Computed properties of NaAgH2S2 (Pccm)

The starting structure is that of NaOH (Pbcm), with half of the Na replaced by Ag and O replaced by S in one ordered arrangement.

PBE: plane-wave DFT (GPAW), gave the structure
HSE06: hybrid DFT (VASP), at the PBE geometry
PET-OMat-S: machine-learned potential, relaxed for itself
mBJ: DFT with a model potential (VASP), at the PBE geometry

Computing times, on virtual CPUs of a shared server
Method | k-points | One run
PBE (GPAW) | 3×4×4 | 98 s on 2 CPUs
mBJ (VASP) | 3×4×4 | not given
HSE06 (VASP) | 2×2×3 | not given
PET-OMat-S | n/a | under 1 s on 1 CPU
One run is the wall time to compute the 12-atom cell from scratch, at fixed geometry with those k-points, plus any analysis of its bands, orbitals and charges, which differs between methods.

A machine-learned potential finds that this structure, once disturbed, distorts and gains at least 12 meV per atom. The HSE06 k-mesh misses a band edge, which was reached by a step of 0.08 eV along the PBE bands. The formation energy's elemental references include the S8 molecule.

Property | Method and value
Band gap (eV) | PBE gives 1.85, HSE06 gives 3.03, mBJ gives 3.81
Formation energy (eV/atom) | PBE gives −0.380, PET-OMat-S gives −0.398
Volume per atom (Å³) | PBE gives 20.61, PET-OMat-S gives 20.66
Harmonic-mean electron mass (m_e) | PBE gives 0.317, mBJ gives 0.486

In PBE the gap is indirect; the valence edge is mainly S p and Ag d; the conduction edge is mainly S s and Ag s.

At 0 K, PET-OMat-S finds it unstable, with imaginary vibration at the zone centre (down to 26i cm⁻¹).

data_NaAgH2S2
_symmetry_space_group_name_H-M 'Pccm'
_symmetry_Int_Tables_number 49
_cell_length_a 5.397
_cell_length_b 6.404
_cell_length_c 7.155
_cell_angle_alpha 90
_cell_angle_beta 90
_cell_angle_gamma 90
loop_
_atom_site_label
_atom_site_fract_x
_atom_site_fract_y
_atom_site_fract_z
H1 0.467 0.1361 0
Na1 0 0 0.25
S1 0.268 0.265 0
Ag1 0.5 0.5 0.25

Ag has 4 S at 2.65 Å.